Relaxed structures: ThRu4P12

In ThRu4P12, one P atom in 24 was replaced by Si or As. All runs used one cell of 34 atoms, in which the atoms and the lattice relaxed.

ThRu4P12 (Im-3), relaxed in r2SCAN:
{"group": "Im-3", "cell": {"a": 8.074}, "sites": [["P", "24g", 0, 0.144, 0.3557], ["Ru", "8c", 0.25, 0.25, 0.25], ["Th", "2a", 0, 0, 0]]}

ThRu4P12 (Im-3), relaxed in PBEsol:
{"group": "Im-3", "cell": {"a": 8.02}, "sites": [["P", "24g", 0, 0.1451, 0.3552], ["Ru", "8c", 0.25, 0.25, 0.25], ["Th", "2a", 0, 0, 0]]}

ThRu4P12 (Im-3), relaxed in HSE06:
{"group": "Im-3", "cell": {"a": 8.019}, "sites": [["P", "24g", 0, 0.1441, 0.3563], ["Ru", "8c", 0.25, 0.25, 0.25], ["Th", "2a", 0, 0, 0]]}

Si substituting for P in ThRu4P12 (Im-3), 1 in 24, relaxed in r2SCAN:
34
Lattice="-0.0037 8.0663 0 8.0789 -0.0036 0 0 0 -8.0933" pbc="T T T"
P 8.073 2.872 -6.925
P 2.876 4.027 -6.93
P 5.2 4.012 -6.933
P 0 5.195 -6.932
Ru 2.004 2.02 -6.056
Ru 2.022 6.05 -6.071
Ru 6.059 6.032 -6.062
Ru 6.072 2.029 -6.036
P 4.047 1.156 -5.233
P 4.042 6.903 -5.208
P 1.153 8.064 -5.206
P 6.91 8.062 -5.209
P 1.167 2.886 -4.047
P 6.946 2.89 -4.047
Th 4.053 4 -4.047
P 1.167 5.199 -4.047
P 6.933 5.195 -4.047
P 4.047 1.156 -2.861
P 4.042 6.903 -2.885
P 1.153 8.064 -2.887
P 6.91 8.062 -2.884
Ru 6.072 2.029 -2.057
Ru 2.004 2.02 -2.037
Ru 2.022 6.05 -2.023
Ru 6.059 6.032 -2.031
P 8.073 2.872 -1.169
P 2.876 4.027 -1.163
P 5.2 4.012 -1.16
P 0 5.195 -1.161
Th 8.048 0.011 0
P 2.841 1.154 0
Si 5.156 1.199 0
P 2.887 6.902 0
P 5.202 6.886 0

Si substituting for P in ThRu4P12 (Im-3), 1 in 24, relaxed in PBEsol:
34
Lattice="-0.0041 8.0108 0 8.0286 -0.0041 0 0 0 -8.0384" pbc="T T T"
P 8.022 2.845 -6.871
P 2.85 3.998 -6.878
P 5.174 3.984 -6.882
P -0.001 5.163 -6.876
Ru 1.991 2.005 -6.016
Ru 6.034 2.016 -5.992
Ru 2.009 6.008 -6.03
Ru 6.021 5.99 -6.022
P 4.02 1.153 -5.205
P 4.017 6.851 -5.182
P 1.151 8.008 -5.175
P 6.858 8.006 -5.179
P 1.164 2.859 -4.019
P 6.9 2.864 -4.019
Th 4.027 3.979 -4.019
P 1.164 5.173 -4.019
P 6.886 5.169 -4.019
P 4.017 6.851 -2.856
P 1.151 8.008 -2.863
P 6.858 8.006 -2.859
P 4.02 1.153 -2.834
Ru 1.991 2.005 -2.023
Ru 6.034 2.016 -2.046
Ru 2.009 6.008 -2.009
Ru 6.021 5.99 -2.017
P 8.022 2.845 -1.168
P 2.85 3.998 -1.16
P 5.174 3.984 -1.157
P -0.001 5.163 -1.163
Th 8.006 0.004 0
P 2.817 1.156 0
Si 5.129 1.198 0
P 2.865 6.844 0
P 5.174 6.829 0

Si substituting for P in ThRu4P12 (Im-3), 1 in 24, relaxed in HSE06:
34
Lattice="-0.0052 8.0097 0 8.0242 -0.0052 0 0 0 -8.0398" pbc="T T T"
P 8.017 2.856 -6.877
P 2.855 3.997 -6.891
P 5.164 3.983 -6.893
P -0.002 5.153 -6.885
Ru 1.989 2.005 -6.017
Ru 6.031 2.015 -5.994
Ru 2.007 6.006 -6.031
Ru 6.017 5.988 -6.022
P 6.865 -0.004 -5.169
P 4.019 1.142 -5.199
P 4.013 6.859 -5.175
P 1.144 8.007 -5.166
P 1.155 2.861 -4.02
P 6.904 2.866 -4.02
Th 4.023 3.968 -4.02
P 1.154 5.166 -4.02
P 6.892 5.163 -4.02
P 6.865 -0.004 -2.871
P 4.013 6.859 -2.865
P 1.144 8.007 -2.874
P 4.019 1.142 -2.841
Ru 1.989 2.005 -2.023
Ru 6.031 2.015 -2.046
Ru 2.007 6.006 -2.009
Ru 6.017 5.988 -2.018
P 8.017 2.856 -1.163
P -0.002 5.153 -1.155
P 2.855 3.997 -1.149
P 5.164 3.983 -1.147
Th 7.995 0.008 0
P 2.821 1.145 0
Si 5.121 1.193 0
P 5.161 6.833 0
P 2.873 6.854 0

As substituting for P in ThRu4P12 (Im-3), 1 in 24, relaxed in r2SCAN:
34
Lattice="0.0019 8.0859 0 8.0846 0.0019 0 0 0 -8.1085" pbc="T T T"
P 8.083 2.875 -6.94
P 2.881 4.044 -6.938
P 5.211 4.045 -6.931
P 0.004 5.206 -6.938
Ru 2.015 2.024 -6.08
Ru 2.024 6.068 -6.083
Ru 6.067 6.064 -6.08
Ru 6.076 2.047 -6.038
P 1.164 0.003 -5.221
P 6.923 0.007 -5.221
P 4.042 1.175 -5.215
P 4.047 6.923 -5.221
P 1.18 2.89 -4.054
P 6.938 2.899 -4.054
Th 4.055 4.043 -4.054
P 1.177 5.215 -4.054
P 6.93 5.223 -4.054
P 1.164 0.003 -2.887
P 6.923 0.007 -2.888
P 4.042 1.175 -2.894
P 4.047 6.923 -2.888
Ru 6.076 2.047 -2.071
Ru 2.015 2.024 -2.028
Ru 2.024 6.068 -2.026
Ru 6.067 6.064 -2.029
P 8.083 2.875 -1.169
P 2.881 4.044 -1.17
P 5.211 4.045 -1.178
P 0.004 5.206 -1.17
P 2.799 1.159 0
As 5.191 1.167 0
P 2.871 6.908 0
P 5.207 6.855 0
Th 0.007 8.042 0

As substituting for P in ThRu4P12 (Im-3), 1 in 24, relaxed in PBEsol:
34
Lattice="0.0016 8.0311 0 8.031 0.0016 0 0 0 -8.0571" pbc="T T T"
P 8.029 2.851 -6.888
P 2.854 4.016 -6.89
P 5.185 4.017 -6.883
P 0.005 5.176 -6.886
Ru 2.002 2.011 -6.041
Ru 6.036 2.032 -6
Ru 2.011 6.026 -6.044
Ru 6.028 6.023 -6.041
P 1.165 0.002 -5.192
P 6.869 0.006 -5.192
P 4.015 1.172 -5.19
P 4.02 6.872 -5.196
P 1.178 2.862 -4.029
P 6.889 2.872 -4.029
Th 4.026 4.018 -4.029
P 1.174 5.189 -4.029
P 6.879 5.196 -4.029
P 1.165 0.002 -2.865
P 6.869 0.006 -2.865
P 4.015 1.172 -2.867
P 4.02 6.872 -2.861
Ru 6.036 2.032 -2.058
Ru 2.002 2.011 -2.016
Ru 2.011 6.026 -2.013
Ru 6.028 6.023 -2.017
P 8.029 2.851 -1.169
P 2.854 4.016 -1.167
P 5.185 4.017 -1.174
P 0.005 5.176 -1.171
P 2.77 1.158 0
As 5.156 1.164 0
P 5.175 6.794 0
P 2.847 6.852 0
Th 0.003 7.992 0

As substituting for P in ThRu4P12 (Im-3), 1 in 24, relaxed in HSE06:
34
Lattice="0.0016 8.031 0 8.03 0.0016 0 0 0 -8.054" pbc="T T T"
P 8.028 2.861 -6.893
P 2.861 4.016 -6.897
P 5.175 4.018 -6.89
P 0.004 5.166 -6.891
Ru 2.002 2.011 -6.039
Ru 6.035 2.033 -5.998
Ru 2.009 6.027 -6.042
Ru 6.026 6.022 -6.039
P 1.156 0.003 -5.181
P 6.876 0.007 -5.181
P 4.014 1.161 -5.18
P 4.019 6.881 -5.186
P 1.168 2.87 -4.027
P 6.897 2.879 -4.027
Th 4.029 4.015 -4.027
P 1.165 5.181 -4.027
P 6.888 5.187 -4.027
P 1.156 0.003 -2.873
P 6.876 0.007 -2.873
P 4.014 1.161 -2.874
P 4.019 6.881 -2.868
Ru 6.035 2.033 -2.056
Ru 2.002 2.011 -2.015
Ru 2.009 6.027 -2.012
Ru 6.026 6.022 -2.015
P 8.028 2.861 -1.161
P 2.861 4.016 -1.157
P 5.175 4.018 -1.164
P 0.004 5.166 -1.163
P 2.783 1.151 0
As 5.152 1.159 0
P 5.167 6.807 0
P 2.856 6.862 0
Th 0.006 7.985 0
